Relaxed structures: TiSiO4

In TiSiO4, every Ti atom was replaced by Zr or Sn. Each began in the structure of TiSiO4, and the atoms and the lattice relaxed within its symmetry.

SnSiO4 (P2), held on the lattice of TiSiO4, relaxed in PBEsol (VASP):
{"group": "P2", "cell": {"a": 5.822, "b": 5.333, "c": 9.237, "beta": 90.1}, "sites": [["O", "2e", 0.0038, 0.3904, 0.6741], ["O", "2e", 0.1219, 0.9392, 0.2225], ["O", "2e", 0.2739, 0.3457, 0.098], ["O", "2e", 0.2746, 0.8558, 0.5345], ["O", "2e", 0.3547, 0.7619, 0.8574], ["O", "2e", 0.4281, 0.2135, 0.3639], ["Si", "1d", 0.5, 0.032, 0.5], ["Si", "2e", 0.2058, 0.2255, 0.2534], ["Sn", "1c", 0.5, 0.5506, 0], ["Sn", "2e", 0.1236, 0.7266, 0.7078]]}
